Computed properties of CdGeHf2Cl12 (R-3m)

CdGeHf2Cl12 was derived from PbPtF6 (R-3m) by replacing Pb by Cd, then replacing F by Cl, then replacing Pt by Hf, then replacing 50% of the Cd by Ge in an ordered pattern.

How was it computed?
Structure relaxed by rev-vdW-DF2 in the program VASP. Also run on that structure: the hybrid HSE06@PBE (GPAW) and r2SCAN (VASP).

Computing times, on virtual CPUs of a shared server
Method | k-points | One run
rev-vdW-DF2 (VASP) | 3×3×3 | not given
r2SCAN (VASP) | 3×3×3 | not given
HSE06@PBE (GPAW) | 2×2×2 | 2.1 min on 4 CPUs
One run is the wall time to compute the 16-atom cell from scratch, at fixed geometry with those k-points, plus any analysis of its bands, orbitals and charges, which differs between methods.

Where are the atoms?
data_CdGeHf2Cl12
_symmetry_space_group_name_H-M 'R-3m'
_symmetry_Int_Tables_number 166
_cell_length_a 12.006
_cell_length_b 12.006
_cell_length_c 13.329
_cell_angle_alpha 90
_cell_angle_beta 90
_cell_angle_gamma 120
loop_
_atom_site_label
_atom_site_fract_x
_atom_site_fract_y
_atom_site_fract_z
Cl1 0.0948 0.1896 0.1354
Cl2 0.1865 0.0932 0.3588
Hf1 0 0 0.2457
Ge1 0 0 0.5
Cd1 0 0 0

What does the calculation predict?
Property | Method and value
Band gap (eV) | rev-vdW-DF2 gives 3.45, HSE06@PBE gives 4.65, r2SCAN gives 3.79
Formation energy (eV/atom) | rev-vdW-DF2 gives −1.570
Volume per atom (Å³) | rev-vdW-DF2 gives 34.67

In rev-vdW-DF2 the gap is nearly direct in this ordered cell; the valence edge is mainly Cl p and Ge s; the conduction edge is mainly Hf d.